Relaxed structures: TaNO

A uniaxial stress strained TaNO along [010]. Positive strain is tensile. The atoms and the rest of the lattice relaxed, so that the only stress is the imposed one.

TaNO (C2/m), +0.75% uniaxial strain along [010], relaxed in PBEsol (VASP):
{"group": "C2/m", "cell": {"a": 13.009, "b": 3.895, "c": 6.69, "beta": 107.57}, "sites": [["N", "4i", 0.0545, 0.5, 0.8618], ["N", "4i", 0.2406, 0, 0.8524], ["O", "4i", 0.1341, 0, 0.2079], ["O", "4i", 0.1424, 0.5, 0.5058], ["Ta", "4i", 0.1029, 0.5, 0.2049], ["Ta", "4i", 0.1906, 0.5, 0.8057]]}

TaNO (C2/m), +1.5% uniaxial strain along [010], relaxed in PBEsol (VASP):
{"group": "C2/m", "cell": {"a": 12.966, "b": 3.924, "c": 6.681, "beta": 107.5}, "sites": [["N", "4i", 0.0547, 0.5, 0.8614], ["N", "4i", 0.2401, 0, 0.8522], ["O", "4i", 0.1332, 0, 0.207], ["O", "4i", 0.1435, 0.5, 0.5058], ["Ta", "4i", 0.1032, 0.5, 0.2047], ["Ta", "4i", 0.1914, 0.5, 0.8061]]}

TaNO (C2/m), +2.25% uniaxial strain along [010], relaxed in PBEsol (VASP):
{"group": "C2/m", "cell": {"a": 12.924, "b": 3.953, "c": 6.673, "beta": 107.44}, "sites": [["N", "4i", 0.0549, 0.5, 0.8611], ["N", "4i", 0.2395, 0, 0.8519], ["O", "4i", 0.1325, 0, 0.2063], ["O", "4i", 0.1445, 0.5, 0.5057], ["Ta", "4i", 0.1036, 0.5, 0.2045], ["Ta", "4i", 0.1923, 0.5, 0.8065]]}

TaNO (C2/m), +2.25% uniaxial strain along [010], other dimensions held, relaxed in PBEsol (VASP):
{"group": "C2/m", "cell": {"a": 13.055, "b": 3.953, "c": 6.698, "beta": 107.63}, "sites": [["N", "4i", 0.0545, 0.5, 0.8607], ["N", "4i", 0.2403, 0, 0.8524], ["O", "4i", 0.1329, 0, 0.2062], ["O", "4i", 0.1443, 0.5, 0.506], ["Ta", "4i", 0.1034, 0.5, 0.2048], ["Ta", "4i", 0.1912, 0.5, 0.8072]]}
